Relaxed structures: GaS

In GaS, one S atom in 16 was replaced by Te, I or Bi. All runs used one cell of 32 atoms, in which the atoms and the lattice relaxed.

Te substituting for S in GaS (P63/mmc), 1 in 16, relaxed in r2SCAN+D3(BJ) (doubtful):
{"group": "P3m1", "cell": {"a": 7.216, "c": 15.745}, "sites": [["Ga", "1b", "1/3", "2/3", 0.1786], ["Ga", "1b", "1/3", "2/3", 0.3332], ["Ga", "1b", "1/3", "2/3", 0.6673], ["Ga", "1b", "1/3", "2/3", 0.8217], ["Ga", "3d", 0.3338, 0.1669, 0.3332], ["Ga", "3d", 0.3338, 0.1669, 0.6685], ["Ga", "3d", 0.3345, 0.1673, 0.8234], ["Ga", "3d", 0.3393, 0.1697, 0.1787], ["S", "1a", 0, 0, 0.3998], ["S", "1c", "2/3", "1/3", 0.6013], ["S", "1c", "2/3", "1/3", 0.8916], ["S", "3d", 0.0002, 0.5001, 0.4004], ["S", "3d", 0.1663, 0.3325, 0.6014], ["S", "3d", 0.1675, 0.335, 0.8896], ["S", "3d", 0.5003, 0.0005, 0.1121], ["Te", "1a", 0, 0, 0.0847]]}

Te substituting for S in GaS (P63/mmc), 1 in 16, relaxed in rVV10:
{"group": "P3m1", "cell": {"a": 7.369, "c": 15.629}, "sites": [["Ga", "1b", "1/3", "2/3", 0.1765], ["Ga", "1b", "1/3", "2/3", 0.3352], ["Ga", "1b", "1/3", "2/3", 0.6652], ["Ga", "1b", "1/3", "2/3", 0.8234], ["Ga", "3d", 0.3339, 0.1669, 0.6667], ["Ga", "3d", 0.3342, 0.1671, 0.3351], ["Ga", "3d", 0.3348, 0.1674, 0.8256], ["Ga", "3d", 0.3398, 0.1699, 0.1767], ["S", "1a", 0, 0, 0.403], ["S", "1c", "2/3", "1/3", 0.5979], ["S", "1c", "2/3", "1/3", 0.8957], ["S", "3d", 0.0004, 0.5002, 0.4041], ["S", "3d", 0.1662, 0.3323, 0.598], ["S", "3d", 0.1678, 0.3355, 0.8931], ["S", "3d", 0.5003, 0.0007, 0.1083], ["Te", "1a", 0, 0, 0.0809]]}

I substituting for S in GaS (P63/mmc), 1 in 16, relaxed in r2SCAN+D3(BJ) (doubtful):
{"group": "P3m1", "cell": {"a": 7.213, "c": 15.713}, "sites": [["Ga", "1b", "1/3", "2/3", 0.1758], ["Ga", "1b", "1/3", "2/3", 0.3313], ["Ga", "1b", "1/3", "2/3", 0.6678], ["Ga", "1b", "1/3", "2/3", 0.8225], ["Ga", "3d", 0.3336, 0.1668, 0.6685], ["Ga", "3d", 0.3341, 0.1671, 0.8237], ["Ga", "3d", 0.3341, 0.1671, 0.3345], ["Ga", "3d", 0.383, 0.1915, 0.1825], ["I", "1a", 0, 0, 0.0884], ["S", "1a", 0, 0, 0.4014], ["S", "1c", "2/3", "1/3", 0.6012], ["S", "1c", "2/3", "1/3", 0.8918], ["S", "3d", 0.0022, 0.5011, 0.4001], ["S", "3d", 0.005, 0.5025, 0.1055], ["S", "3d", 0.1664, 0.3328, 0.6013], ["S", "3d", 0.1673, 0.3346, 0.8904]]}

I substituting for S in GaS (P63/mmc), 1 in 16, relaxed in rVV10:
{"group": "P3m1", "cell": {"a": 7.378, "c": 15.591}, "sites": [["Ga", "1b", "1/3", "2/3", 0.1729], ["Ga", "1b", "1/3", "2/3", 0.3329], ["Ga", "1b", "1/3", "2/3", 0.6656], ["Ga", "1b", "1/3", "2/3", 0.8242], ["Ga", "3d", 0.3337, 0.1669, 0.6665], ["Ga", "3d", 0.3344, 0.1672, 0.3373], ["Ga", "3d", 0.3345, 0.1673, 0.8258], ["Ga", "3d", 0.3798, 0.1899, 0.1805], ["I", "1a", 0, 0, 0.0851], ["S", "1a", 0, 0, 0.4048], ["S", "1c", "2/3", "1/3", 0.5977], ["S", "1c", "2/3", "1/3", 0.8957], ["S", "3d", 0.0025, 0.5013, 0.4037], ["S", "3d", 0.0043, 0.5021, 0.1018], ["S", "3d", 0.1663, 0.3326, 0.5978], ["S", "3d", 0.1674, 0.3348, 0.8938]]}

Bi substituting for S in GaS (P63/mmc), 1 in 16, relaxed in r2SCAN+D3(BJ):
{"group": "P3m1", "cell": {"a": 7.18, "c": 15.992}, "sites": [["Bi", "1a", 0, 0, 0.0724], ["Ga", "1b", "1/3", "2/3", 0.1817], ["Ga", "1b", "1/3", "2/3", 0.3346], ["Ga", "1b", "1/3", "2/3", 0.6659], ["Ga", "1b", "1/3", "2/3", 0.8179], ["Ga", "3d", 0.3302, 0.1651, 0.1841], ["Ga", "3d", 0.3339, 0.167, 0.6672], ["Ga", "3d", 0.3349, 0.1674, 0.3361], ["Ga", "3d", 0.335, 0.1675, 0.8197], ["S", "1a", 0, 0, 0.4019], ["S", "1c", "2/3", "1/3", 0.6006], ["S", "1c", "2/3", "1/3", 0.8879], ["S", "3d", 0.0016, 0.5008, 0.4028], ["S", "3d", 0.1662, 0.3324, 0.6008], ["S", "3d", 0.1675, 0.3351, 0.8855], ["S", "3d", 0.5007, 0.0014, 0.1161]]}

Bi substituting for S in GaS (P63/mmc), 1 in 16, relaxed in rVV10:
{"group": "P3m1", "cell": {"a": 7.335, "c": 15.886}, "sites": [["Bi", "1a", 0, 0, 0.0673], ["Ga", "1b", "1/3", "2/3", 0.1796], ["Ga", "1b", "1/3", "2/3", 0.3364], ["Ga", "1b", "1/3", "2/3", 0.6637], ["Ga", "1b", "1/3", "2/3", 0.8193], ["Ga", "3d", 0.3297, 0.1648, 0.1822], ["Ga", "3d", 0.3339, 0.1669, 0.6654], ["Ga", "3d", 0.3352, 0.1676, 0.3383], ["Ga", "3d", 0.3354, 0.1677, 0.8217], ["S", "1a", 0, 0, 0.4054], ["S", "1c", "2/3", "1/3", 0.5974], ["S", "1c", "2/3", "1/3", 0.8918], ["S", "3d", 0.002, 0.501, 0.4064], ["S", "3d", 0.166, 0.332, 0.5975], ["S", "3d", 0.1678, 0.3356, 0.8889], ["S", "3d", 0.5007, 0.0015, 0.1126]]}
